DyMnGe (Pnma)

The starting structure is Materials Project mp-21155.

Method
VASP relaxed the atoms and the lattice in PBE, with PBE PAW potentials (Mn_pv, Ge_d, Dy_3), a 520 eV cutoff, Gaussian smearing of 0.1 eV and 4×7×3 k-points along the computed cell's own vectors. The spins are collinear and spin–orbit coupling is left out, so no moment has an orbital part. An atom's moment is the part within a sphere round it, so the atoms' moments needn't add up to the cell's. In a test, such moments on V to Ni lay typically 0.2 to 0.4 μB from measured ordered moments. In a test, a search of spin orders like the one below ended with antiparallel spins for three in four known antiferromagnets, and with parallel ones for seven in eight ferromagnets.

Computing times, on virtual CPUs of a shared Intel Xeon server
Method | k-points | Work | Runs | Total CPU time
PBE (VASP) | 4×7×3 | 1 cell of 12 atoms, relaxed | 12 | 7 h
A total includes any relaxation, mostly from another method's geometry, and further runs for band edges, spin states, other properties or references, whose cells and meshes can differ.

The 4f electrons of Dy are frozen in the core, as in Dy³⁺, so no computed moment includes theirs. By Hund's rules the free ion has 10 μB, from spin and orbit together, and a crystal's field can lower that. The PBE formation energy is against the pure elements, each relaxed by the same method, and has no fitted corrections. In a test on known compounds, such values lay typically 0.05 eV per atom from measured enthalpies, and over 0.18 in one case of ten. It doesn't show whether the crystal is stable against other compounds.

Results
Property | Method and value
Net spin moment of the 12-atom cell, without the 4f electrons of Dy | PBE gives 0.00 μB
Formation energy | PBE gives −0.530 eV/atom
Volume | PBE gives 19.29 Å³ per atom

In PBE the state given has antiparallel spins that cancel, and no gap or one of under 0.1 eV. Its spins started with sizes of 4 μB on Mn. The crystal was first relaxed from a start with parallel spins, and two other patterns of signs were then tried at that geometry. The lower lay 126 meV per atom of Mn below the first state, so it was relaxed in its turn and is the one given. The first had parallel spins, with a net moment of 11.26 μB for this cell. An order that wasn't tried may lie lower. The relaxation kept the symmetry of the atoms and their starting spins. Any distortions of under 0.02 Å were then averaged out.

Structure
The crystal is orthorhombic (Pnma). Its 12-atom cell in JSON:
{"lattice_angstrom": [[7.0301, 0.0, 0.0], [0.0, 4.149, 0.0], [0.0, 0.0, 7.9345]], "species": ["Mn", "Mn", "Mn", "Mn", "Ge", "Ge", "Ge", "Ge", "Dy", "Dy", "Dy", "Dy"], "fractional": [[0.3582, 0.75, 0.5607], [0.1418, 0.25, 0.0607], [0.8582, 0.75, 0.9393], [0.6418, 0.25, 0.4393], [0.2781, 0.25, 0.3835], [0.2219, 0.75, 0.8835], [0.7781, 0.25, 0.1165], [0.7219, 0.75, 0.6165], [0.5173, 0.25, 0.8154], [0.4827, 0.75, 0.1846], [0.0173, 0.25, 0.6846], [0.9827, 0.75, 0.3154]]}

Spin moments in μB, without the 4f electrons of Dy, in the same order of atoms:
PBE: 3.22 −3.22 3.22 −3.22 0.00 0.00 0.00 0.00 −0.08 0.08 −0.08 0.08

Experiment
The measured lattice constant a is 7.037 Å (Klosek et al., 2003), while PBE gives 7.030 Å. The measured lattice constant b is 4.094 Å (Klosek et al., 2003), while PBE gives 4.149 Å. The measured lattice constant c is 8.092 Å (Klosek et al., 2003), while PBE gives 7.935 Å.